Crystal record: HfTiNb4Mn2P4 (Pm)

HfTiNb4Mn2P4 was derived from HfNb2MnP2 (Pmn21; itself made from NbMnP by substitution) by replacing 50% of the Hf by Ti in an ordered pattern.

How was it computed?
We optimised the atoms and lattice with plane-wave PBEsol in VASP, keeping the symmetry. We then ran r2SCAN+rVV10 (VASP) on the result. For comparison we relaxed it with the machine-learned potential MACE-MPA-0.

Computing times, on virtual CPUs of a shared server
Method | k-points | One run
PBEsol (VASP) | 10×5×4 | 3.9 min on 16 CPUs
r2SCAN+rVV10 (VASP) | 10×5×4 | 11 min on 12 CPUs
MACE-MPA-0 | n/a | 1.1 s on 1 CPU
One run is the wall time to compute the 12-atom cell from scratch, at fixed geometry with those k-points, plus any analysis of its bands, orbitals and charges, which differs between methods.

The density of states is a broadened average over interpolated bands, and can be 20% or more from the value at the Fermi level itself. The formation energy's elemental references include antiferromagnetic fcc Mn and orthorhombic P. The spins were started parallel, and another order may lie lower.

Where are the atoms?
Monoclinic, Pm (No. 6), with a = 6.448 Å, b = 3.446 Å, c = 7.704 Å, β = 90.4°
P 1b (0.503, 1/2, 0.857), 1a (0.005, 0, 0.151), 1b (0.985, 1/2, 0.632), 1a (0.503, 0, 0.363)
Mn 1b (0.602, 1/2, 0.554), 1a (0.410, 0, 0.057)
Nb 1b (0.213, 1/2, 0.337), 1a (0.289, 0, 0.665), 1b (0.708, 1/2, 0.173), 1a (0.785, 0, 0.827)
Ti 1a (0.875, 0, 0.442)
Hf 1b (0.123, 1/2, 0.943)

What does the calculation predict?
Property | PBEsol | MACE-MPA-0 | r2SCAN+rVV10
Formation energy (eV/atom) | −0.902 | −0.828 | n/a
Spin moment per atom (μB) | 0.30 | n/a | 0.40
Volume per atom (Å³) | 14.27 | 14.65 | n/a
Bulk modulus (GPa) | n/a | 167 | n/a
Density of states within 0.4 eV of E_F (states/eV per atom) | 0.61 | n/a | 0.44

It has no band gap in PBEsol, and the states at the Fermi level are mainly Mn d and Nb d.

What is known of its stability?
At 0 K, MACE-MPA-0 finds no imaginary vibration in a supercell of 48 atoms.